Relaxed structures: Ca4IrO6

In Ca4IrO6, one Ir atom in 4 was replaced by Ga or Nb. All runs used one cell of 44 atoms, in which the atoms and the lattice relaxed.

Ca4IrO6 (R-3c), spin-polarized, relaxed in r2SCAN+rVV10:
{"group": "R-3c", "cell": {"a": 9.277, "c": 11.118}, "sites": [["Ca", "6a", 0, 0, 0.25], ["Ca", "18e", 0, 0.3625, 0.75], ["Ir", "6b", 0, 0, 0], ["O", "36f", 0.0315, 0.1922, 0.8957]]}

Ga substituting for Ir in Ca4IrO6 (R-3c), 1 in 4, spin-polarized, relaxed in r2SCAN:
{"group": "R-3", "cell": {"a": 9.313, "c": 22.266}, "sites": [["Ca", "6c", 0, 0, 0.1242], ["Ca", "6c", 0, 0, 0.375], ["Ca", "18f", 0.0023, 0.3602, 0.1235], ["Ca", "18f", 0.0083, 0.3679, 0.6253], ["Ga", "3a", 0, 0, 0], ["Ir", "3b", 0, 0, 0.5], ["Ir", "6c", 0, 0, 0.25], ["O", "18f", 0.027, 0.1897, 0.5518], ["O", "18f", 0.0279, 0.1889, 0.0524], ["O", "18f", 0.0354, 0.8439, 0.3017], ["O", "18f", 0.0357, 0.8435, 0.8012]]}

Ga substituting for Ir in Ca4IrO6 (R-3c), 1 in 4, spin-polarized, relaxed in PBEsol:
{"group": "R-3", "cell": {"a": 9.255, "c": 22.173}, "sites": [["Ca", "6c", 0, 0, 0.1241], ["Ca", "6c", 0, 0, 0.3747], ["Ca", "18f", 0.0017, 0.3601, 0.1236], ["Ca", "18f", 0.0077, 0.3674, 0.6254], ["Ga", "3a", 0, 0, 0], ["Ir", "3b", 0, 0, 0.5], ["Ir", "6c", 0, 0, 0.25], ["O", "18f", 0.026, 0.1892, 0.5518], ["O", "18f", 0.0289, 0.1905, 0.0526], ["O", "18f", 0.0348, 0.8429, 0.3018], ["O", "18f", 0.0351, 0.8426, 0.8014]]}

Ga substituting for Ir in Ca4IrO6 (R-3c), 1 in 4, spin-polarized, relaxed in r2SCAN+rVV10:
{"group": "R-3", "cell": {"a": 9.271, "c": 22.213}, "sites": [["Ca", "6c", 0, 0, 0.1242], ["Ca", "6c", 0, 0, 0.3749], ["Ca", "18f", 0.0023, 0.361, 0.1236], ["Ca", "18f", 0.0081, 0.3685, 0.6254], ["Ga", "3a", 0, 0, 0], ["Ir", "3b", 0, 0, 0.5], ["Ir", "6c", 0, 0, 0.25], ["O", "18f", 0.0265, 0.1899, 0.5518], ["O", "18f", 0.028, 0.1894, 0.0524], ["O", "18f", 0.0351, 0.8431, 0.3017], ["O", "18f", 0.0353, 0.8427, 0.8013]]}

Nb substituting for Ir in Ca4IrO6 (R-3c), 1 in 4, spin-polarized, relaxed in r2SCAN:
{"group": "R-3", "cell": {"a": 9.343, "c": 22.415}, "sites": [["Ca", "6c", 0, 0, 0.1292], ["Ca", "6c", 0, 0, 0.3752], ["Ca", "18f", 0.0011, 0.6392, 0.8747], ["Ca", "18f", 0.01, 0.646, 0.3759], ["Ir", "3b", 0, 0, 0.5], ["Ir", "6c", 0, 0, 0.2506], ["Nb", "3a", 0, 0, 0], ["O", "18f", 0.027, 0.8352, 0.3031], ["O", "18f", 0.0296, 0.8368, 0.802], ["O", "18f", 0.034, 0.192, 0.552], ["O", "18f", 0.0342, 0.1871, 0.0522]]}

Nb substituting for Ir in Ca4IrO6 (R-3c), 1 in 4, spin-polarized, relaxed in PBEsol:
{"group": "R-3", "cell": {"a": 9.285, "c": 22.295}, "sites": [["Ca", "6c", 0, 0, 0.1291], ["Ca", "6c", 0, 0, 0.3753], ["Ca", "18f", 0.0001, 0.3613, 0.1253], ["Ca", "18f", 0.0096, 0.6463, 0.3759], ["Ir", "3b", 0, 0, 0.5], ["Ir", "6c", 0, 0, 0.2505], ["Nb", "3a", 0, 0, 0], ["O", "18f", 0.0274, 0.8356, 0.3029], ["O", "18f", 0.0302, 0.8373, 0.8019], ["O", "18f", 0.0331, 0.1875, 0.0524], ["O", "18f", 0.0333, 0.1925, 0.5522]]}

Nb substituting for Ir in Ca4IrO6 (R-3c), 1 in 4, spin-polarized, relaxed in r2SCAN+rVV10:
{"group": "R-3", "cell": {"a": 9.299, "c": 22.364}, "sites": [["Ca", "6c", 0, 0, 0.1291], ["Ca", "6c", 0, 0, 0.3752], ["Ca", "18f", 0.0011, 0.6383, 0.8747], ["Ca", "18f", 0.0098, 0.6451, 0.3758], ["Ir", "3b", 0, 0, 0.5], ["Ir", "6c", 0, 0, 0.2506], ["Nb", "3a", 0, 0, 0], ["O", "18f", 0.0268, 0.8347, 0.3031], ["O", "18f", 0.0295, 0.8363, 0.8021], ["O", "18f", 0.0335, 0.1875, 0.0522], ["O", "18f", 0.0338, 0.1925, 0.552]]}
